Crystal record: Hf2ZrTiN2 (P2/m)

This crystal was modelled from Hf2N (P-3m1) by replacing 50% of the Hf by Zr in an ordered pattern, then making a 2 + 2 superlattice of Zr and Ti (100) planes ({0001} on the underlying hexagonal axes).

We optimised the atoms and lattice with plane-wave r2SCAN in our DFT code, keeping the symmetry. For comparison we relaxed it with the hybrid HSE06 (our DFT code), PBEsol (VASP) and the machine-learned potential SevenNet-l3i5.

Computing times, on virtual CPUs of a shared Intel Xeon server
Method | k-points | One run
r2SCAN (our DFT code) | 11×6×3 | 3.8 min on 1 CPU
PBEsol (VASP) | 11×6×3 | not given
HSE06 (our DFT code) | 10×6×3 | 88 s on 8 CPUs
SevenNet-l3i5 | n/a | under 1 s on 1 CPU
PBEsol+DMFT (w2dynamics) | 12×6×4 | not given
One run is the wall time to compute the 12-atom cell from scratch, at fixed geometry with those k-points, plus any analysis of its bands, orbitals and charges, which differs between methods. DMFT's k-points and times are for primitive cells, which can have fewer atoms, and one run covers its bands and all the iterations of its loop.

HSE06 tends to make a metal's bands too wide and its moments too large, so a GGA is often nearer to measurement. The density of states is a broadened average over interpolated bands, and can be 20% or more from the value at the Fermi level itself.

data_Hf2ZrTiN2
_symmetry_space_group_name_H-M 'P2/m'
_symmetry_Int_Tables_number 10
_cell_length_a 5.526
_cell_length_b 3.19
_cell_length_c 10.222
_cell_angle_alpha 90
_cell_angle_beta 90.15
_cell_angle_gamma 90
loop_
_atom_site_label
_atom_site_fract_x
_atom_site_fract_y
_atom_site_fract_z
N1 0 0 0
N2 0 0 0.5
N3 0.5 0.5 0
N4 0.5 0.5 0.5
Ti1 0.161 0.5 0.3855
Zr1 0.8352 0.5 0.1262
Hf1 0.3303 0 0.6204
Hf2 0.3325 0 0.1273

Formation energy (eV/atom): r2SCAN gives −1.333, HSE06 gives −1.272, PBEsol gives −1.352, SevenNet-l3i5 gives −1.231
Volume per atom (Å³): r2SCAN gives 15.02, HSE06 gives 14.96, PBEsol gives 14.67, SevenNet-l3i5 gives 15.16
Bulk modulus (GPa): SevenNet-l3i5 gives 186
Density of states within 0.4 eV of E_F (states/eV per atom): r2SCAN gives 0.69, HSE06 gives 0.54, PBEsol gives 0.76

It has no band gap in r2SCAN, and the states at the Fermi level are mainly Hf d and Ti d. It has none in HSE06 either. Dynamical mean-field theory (PBEsol+DMFT in w2dynamics; U = 4.6 eV and J = 0.57 eV on Ti d; a static U of 6 eV on N p) describes the paramagnet at 600 K. Such results depend on U and J, and some true Mott insulators stay metals. The paramagnet is a Fermi liquid. It has a mass enhancement of 1.1 and no large unscreened d moment.

At 0 K, SevenNet-l3i5 finds no imaginary vibration in a supercell of 24 atoms.